Computed properties of FeMn2PtNi4 (P4mm)

This crystal was modelled from FeCo2PtNi4 (P4mm; itself made from Ni3Fe by substitution) by replacing Co by Mn.

The geometry is from PBE (VASP, 500 eV cutoff) under symmetry constraints. Single-point runs followed with r2SCAN (VASP). Values from the machine-learned potential MACE-MPA-0 follow a separate relaxation.

Computing times, on virtual CPUs of a shared server
Method | k-points | Work | Runs | Total CPU time
PBE (VASP) | 11×11×5 | 5 cells of 8 atoms, relaxed | 39 | 6.4 h
r2SCAN (VASP) | 11×11×5 | 5 cells of 8 atoms, fixed geometry | 5 | 4.9 h
MACE-MPA-0 | n/a | 5 cells of 8 atoms, relaxed, some with phonons and elastic constants | 207 | 3.2 min
This crystal was computed as one of a series. A total includes any relaxation, mostly from another method's geometry, and further runs for band edges, spin states, other properties or references, whose cells and meshes can differ.

The formation energy's elemental references include antiferromagnetic fcc Mn. The density of states is a broadened average over interpolated bands, and can be 20% or more from the value at the Fermi level itself. Bulk FeMn2PtNi4 was computed with parallel spins. At its relaxed geometry under PBE, one antiparallel start ends within 15 meV per magnetic atom, so the true order is left open.

data_FeMn2PtNi4
_symmetry_space_group_name_H-M 'P4mm'
_symmetry_Int_Tables_number 99
_cell_length_a 3.719
_cell_length_b 3.719
_cell_length_c 7.179
_cell_angle_alpha 90
_cell_angle_beta 90
_cell_angle_gamma 90
loop_
_atom_site_label
_atom_site_fract_x
_atom_site_fract_y
_atom_site_fract_z
Fe1 0 0 0.5216
Mn1 0 0.5 0.2553
Ni1 0.5 0.5 0.9898
Ni2 0 0.5 0.7387
Ni3 0.5 0.5 0.5052
Pt1 0 0 0.9953

At 0 K, MACE-MPA-0 finds no imaginary vibration in a supercell of 32 atoms.

Property | Method and value
Formation energy (eV/atom) | PBE gives −0.028, MACE-MPA-0 gives −0.070
Spin moment per atom (μB) | PBE gives 1.57, r2SCAN gives 1.72
Volume per atom (Å³) | PBE gives 12.41, MACE-MPA-0 gives 12.06
Bulk modulus (GPa) | MACE-MPA-0 gives 151
Density of states at E_F (states/eV per atom) | PBE gives 1.01, r2SCAN gives 0.57

It has no band gap in PBE, and the states at the Fermi level are mainly Ni d and Mn d.